Relaxed structures: MgZn4S3Te2

In MgZn4S3Te2, every Zn atom was replaced by Cu, Cd or Hg. Each began in the structure of MgZn4S3Te2, and the atoms and the lattice relaxed within its symmetry.

MgZn4S3Te2 (R3m), relaxed in HSEsol (our DFT code):
{"group": "R3m", "cell": {"a": 4.011, "c": 50.174}, "sites": [["Mg", "3a", 0, 0, 0.1323], ["S", "3a", 0, 0, 0.2237], ["S", "3a", 0, 0, 0.6763], ["S", "3a", 0, 0, 0.95], ["Te", "3a", 0, 0, 0.0773], ["Te", "3a", 0, 0, 0.4916], ["Zn", "3a", 0, 0, 0.27], ["Zn", "3a", 0, 0, 0.5437], ["Zn", "3a", 0, 0, 0.7222], ["Zn", "3a", 0, 0, 0.9963]]}

MgZn4S3Te2 (R3m), relaxed in LDA (CP2K):
{"group": "R3m", "cell": {"a": 3.98, "c": 49.806}, "sites": [["Mg", "3a", 0, 0, 0.1323], ["S", "3a", 0, 0, 0.2239], ["S", "3a", 0, 0, 0.6759], ["S", "3a", 0, 0, 0.9499], ["Te", "3a", 0, 0, 0.0769], ["Te", "3a", 0, 0, 0.4921], ["Zn", "3a", 0, 0, 0.2701], ["Zn", "3a", 0, 0, 0.5443], ["Zn", "3a", 0, 0, 0.7218], ["Zn", "3a", 0, 0, 0.9961]]}

MgCu4S3Te2 (R3m), relaxed in PBEsol (our DFT code):
{"group": "R3m", "cell": {"a": 3.751, "c": 50.478}, "sites": [["Cu", "3a", 0, 0, 0.0058], ["Cu", "3a", 0, 0, 0.2836], ["Cu", "3a", 0, 0, 0.4508], ["Cu", "3a", 0, 0, 0.7293], ["Mg", "3a", 0, 0, 0.8697], ["S", "3a", 0, 0, 0.0501], ["S", "3a", 0, 0, 0.3266], ["S", "3a", 0, 0, 0.7735], ["Te", "3a", 0, 0, 0.5027], ["Te", "3a", 0, 0, 0.9245]]}

MgCu4S3Te2 (R3m), relaxed in HSE06 (our DFT code):
{"group": "R3m", "cell": {"a": 3.819, "c": 50.684}, "sites": [["Cu", "3a", 0, 0, 0.2709], ["Cu", "3a", 0, 0, 0.5498], ["Cu", "3a", 0, 0, 0.7165], ["Cu", "3a", 0, 0, 0.9943], ["Mg", "3a", 0, 0, 0.1306], ["S", "3a", 0, 0, 0.2266], ["S", "3a", 0, 0, 0.673], ["S", "3a", 0, 0, 0.9497], ["Te", "3a", 0, 0, 0.0759], ["Te", "3a", 0, 0, 0.496]]}

MgCu4S3Te2 (R3m), relaxed in HSEsol (our DFT code):
{"group": "R3m", "cell": {"a": 3.764, "c": 50.218}, "sites": [["Cu", "3a", 0, 0, 0.2709], ["Cu", "3a", 0, 0, 0.5497], ["Cu", "3a", 0, 0, 0.7162], ["Cu", "3a", 0, 0, 0.9942], ["Mg", "3a", 0, 0, 0.1305], ["S", "3a", 0, 0, 0.2267], ["S", "3a", 0, 0, 0.6729], ["S", "3a", 0, 0, 0.9497], ["Te", "3a", 0, 0, 0.0757], ["Te", "3a", 0, 0, 0.4968]]}

MgCu4S3Te2 (R3m), relaxed in LDA (CP2K):
{"group": "R3m", "cell": {"a": 3.745, "c": 50.053}, "sites": [["Cu", "3a", 0, 0, 0.271], ["Cu", "3a", 0, 0, 0.5496], ["Cu", "3a", 0, 0, 0.7162], ["Cu", "3a", 0, 0, 0.9942], ["Mg", "3a", 0, 0, 0.1303], ["S", "3a", 0, 0, 0.2266], ["S", "3a", 0, 0, 0.6731], ["S", "3a", 0, 0, 0.9498], ["Te", "3a", 0, 0, 0.0753], ["Te", "3a", 0, 0, 0.4972]]}

MgCd4S3Te2 (R3m), relaxed in HSEsol (our DFT code):
{"group": "R3m", "cell": {"a": 4.277, "c": 52.749}, "sites": [["Cd", "3a", 0, 0, 0.2692], ["Cd", "3a", 0, 0, 0.5408], ["Cd", "3a", 0, 0, 0.7252], ["Cd", "3a", 0, 0, 0.9974], ["Mg", "3a", 0, 0, 0.1335], ["S", "3a", 0, 0, 0.2214], ["S", "3a", 0, 0, 0.6777], ["S", "3a", 0, 0, 0.9496], ["Te", "3a", 0, 0, 0.081], ["Te", "3a", 0, 0, 0.4877]]}

MgCd4S3Te2 (R3m), relaxed in LDA (CP2K):
{"group": "R3m", "cell": {"a": 4.269, "c": 52.656}, "sites": [["Cd", "3a", 0, 0, 0.2694], ["Cd", "3a", 0, 0, 0.541], ["Cd", "3a", 0, 0, 0.725], ["Cd", "3a", 0, 0, 0.9974], ["Mg", "3a", 0, 0, 0.1333], ["S", "3a", 0, 0, 0.2215], ["S", "3a", 0, 0, 0.6776], ["S", "3a", 0, 0, 0.9496], ["Te", "3a", 0, 0, 0.0808], ["Te", "3a", 0, 0, 0.4878]]}

MgHg4S3Te2 (R3m), relaxed in HSE06 (our DFT code):
{"group": "R3m", "cell": {"a": 4.346, "c": 53.544}, "sites": [["Hg", "3a", 0, 0, 0.2689], ["Hg", "3a", 0, 0, 0.5398], ["Hg", "3a", 0, 0, 0.7258], ["Hg", "3a", 0, 0, 0.9976], ["Mg", "3a", 0, 0, 0.1337], ["S", "3a", 0, 0, 0.2209], ["S", "3a", 0, 0, 0.6784], ["S", "3a", 0, 0, 0.9497], ["Te", "3a", 0, 0, 0.0815], ["Te", "3a", 0, 0, 0.487]]}

MgHg4S3Te2 (R3m), relaxed in HSEsol (our DFT code):
{"group": "R3m", "cell": {"a": 4.291, "c": 53.0}, "sites": [["Hg", "3a", 0, 0, 0.0025], ["Hg", "3a", 0, 0, 0.2746], ["Hg", "3a", 0, 0, 0.4598], ["Hg", "3a", 0, 0, 0.7309], ["Mg", "3a", 0, 0, 0.8664], ["S", "3a", 0, 0, 0.0504], ["S", "3a", 0, 0, 0.3219], ["S", "3a", 0, 0, 0.7789], ["Te", "3a", 0, 0, 0.5126], ["Te", "3a", 0, 0, 0.9188]]}

MgHg4S3Te2 (R3m), relaxed in LDA (CP2K):
{"group": "R3m", "cell": {"a": 4.282, "c": 52.902}, "sites": [["Hg", "3a", 0, 0, 0.0026], ["Hg", "3a", 0, 0, 0.2751], ["Hg", "3a", 0, 0, 0.4591], ["Hg", "3a", 0, 0, 0.7307], ["Mg", "3a", 0, 0, 0.8662], ["S", "3a", 0, 0, 0.0506], ["S", "3a", 0, 0, 0.3223], ["S", "3a", 0, 0, 0.7787], ["Te", "3a", 0, 0, 0.5123], ["Te", "3a", 0, 0, 0.9189]]}

MgCd4S3Te2 (R3m), held on the lattice of MgZn4S3Te2, relaxed in HSE06 (our DFT code):
{"group": "R3m", "cell": {"a": 4.061, "c": 50.626}, "sites": [["Cd", "3a", 0, 0, 0.2693], ["Cd", "3a", 0, 0, 0.5408], ["Cd", "3a", 0, 0, 0.7246], ["Cd", "3a", 0, 0, 0.9973], ["Mg", "3a", 0, 0, 0.1335], ["S", "3a", 0, 0, 0.2212], ["S", "3a", 0, 0, 0.6772], ["S", "3a", 0, 0, 0.9493], ["Te", "3a", 0, 0, 0.0822], ["Te", "3a", 0, 0, 0.488]]}

MgCd4S3Te2 (R3m), held on the lattice of MgZn4S3Te2, relaxed in HSEsol (our DFT code):
{"group": "R3m", "cell": {"a": 4.012, "c": 50.169}, "sites": [["Cd", "3a", 0, 0, 0.2693], ["Cd", "3a", 0, 0, 0.541], ["Cd", "3a", 0, 0, 0.7243], ["Cd", "3a", 0, 0, 0.9972], ["Mg", "3a", 0, 0, 0.1334], ["S", "3a", 0, 0, 0.2214], ["S", "3a", 0, 0, 0.677], ["S", "3a", 0, 0, 0.9493], ["Te", "3a", 0, 0, 0.0821], ["Te", "3a", 0, 0, 0.4884]]}

MgCd4S3Te2 (R3m), held on the lattice of MgZn4S3Te2, relaxed in LDA (CP2K):
{"group": "R3m", "cell": {"a": 3.98, "c": 49.804}, "sites": [["Cd", "3a", 0, 0, 0.2694], ["Cd", "3a", 0, 0, 0.5413], ["Cd", "3a", 0, 0, 0.7241], ["Cd", "3a", 0, 0, 0.997], ["Mg", "3a", 0, 0, 0.1334], ["S", "3a", 0, 0, 0.2215], ["S", "3a", 0, 0, 0.6767], ["S", "3a", 0, 0, 0.9491], ["Te", "3a", 0, 0, 0.0822], ["Te", "3a", 0, 0, 0.4886]]}
